Relaxed structures: Ca2SiO4

In Ca2SiO4, one Ca atom in 10 was replaced by Ce or Er. All runs used one cell of 35 atoms, in which the atoms and the lattice relaxed.

Er substituting for Ca in Ca2SiO4 (I4/mmm), 1 in 10, spin-polarized, relaxed in PBEsol:
{"group": "I4", "cell": {"a": 7.975, "c": 11.598}, "sites": [["Ca", "2a", 0, 0, 0.5535], ["Ca", "8c", 0.1003, 0.6998, 0.0531], ["Ca", "8c", 0.1004, 0.7, 0.3468], ["Er", "2a", 0, 0, 0.8489], ["O", "2a", 0, 0, 0.0437], ["O", "2a", 0, 0, 0.3559], ["O", "4b", 0, 0.5, 0.1996], ["O", "8c", 0.0994, 0.7008, 0.5441], ["O", "8c", 0.0998, 0.1999, 0.1994], ["O", "8c", 0.1, 0.1998, 0.7009], ["O", "8c", 0.1004, 0.6993, 0.8558], ["Si", "2a", 0, 0, 0.2006], ["Si", "8c", 0.1003, 0.6992, 0.6995]]}

Er substituting for Ca in Ca2SiO4 (I4/mmm), 1 in 10, spin-polarized, relaxed in r2SCAN:
{"group": "I4", "cell": {"a": 7.977, "c": 11.662}, "sites": [["Ca", "2a", 0, 0, 0.5533], ["Ca", "8c", 0.1003, 0.6998, 0.0531], ["Ca", "8c", 0.1004, 0.7, 0.3469], ["Er", "2a", 0, 0, 0.8486], ["O", "2a", 0, 0, 0.044], ["O", "2a", 0, 0, 0.3548], ["O", "4b", 0, 0.5, 0.1996], ["O", "8c", 0.0991, 0.7011, 0.5451], ["O", "8c", 0.0998, 0.1995, 0.7013], ["O", "8c", 0.0999, 0.1998, 0.1992], ["O", "8c", 0.1005, 0.6992, 0.8549], ["Si", "2a", 0, 0, 0.2005], ["Si", "8c", 0.1004, 0.699, 0.6994]]}
